Relaxed structures: RbLaO2

In RbLaO2, every La atom was replaced by Sc or Tl. Each began in the structure of RbLaO2, and the atoms and the lattice relaxed within its symmetry.

RbLaO2 (R-3m), relaxed in optB88-vdW (SIESTA):
{"group": "R-3m", "cell": {"a": 3.753, "c": 19.516}, "sites": [["La", "3b", 0, 0, 0.5], ["O", "6c", 0, 0, 0.2284], ["Rb", "3a", 0, 0, 0]]}

RbScO2 (R-3m), relaxed in PBEsol (VASP):
{"group": "R-3m", "cell": {"a": 3.24, "c": 19.052}, "sites": [["O", "6c", 0, 0, 0.223], ["Rb", "3a", 0, 0, 0], ["Sc", "3b", 0, 0, 0.5]]}

RbScO2 (R-3m), relaxed in optB88-vdW (SIESTA):
{"group": "R-3m", "cell": {"a": 3.27, "c": 19.181}, "sites": [["O", "6c", 0, 0, 0.223], ["Rb", "3a", 0, 0, 0], ["Sc", "3b", 0, 0, 0.5]]}

RbTlO2 (R-3m), relaxed in optB88-vdW (SIESTA):
{"group": "R-3m", "cell": {"a": 3.555, "c": 19.151}, "sites": [["O", "6c", 0, 0, 0.2301], ["Rb", "3a", 0, 0, 0], ["Tl", "3b", 0, 0, 0.5]]}

RbTlO2 (R-3m), held on the lattice of RbLaO2, relaxed in PBEsol (VASP):
{"group": "R-3m", "cell": {"a": 3.711, "c": 19.405}, "sites": [["O", "6c", 0, 0, 0.2254], ["Rb", "3a", 0, 0, 0], ["Tl", "3b", 0, 0, 0.5]]}

RbTlO2 (R-3m), held on the lattice of RbLaO2, relaxed in optB88-vdW (SIESTA):
{"group": "R-3m", "cell": {"a": 3.753, "c": 19.517}, "sites": [["O", "6c", 0, 0, 0.2279], ["Rb", "3a", 0, 0, 0], ["Tl", "3b", 0, 0, 0.5]]}
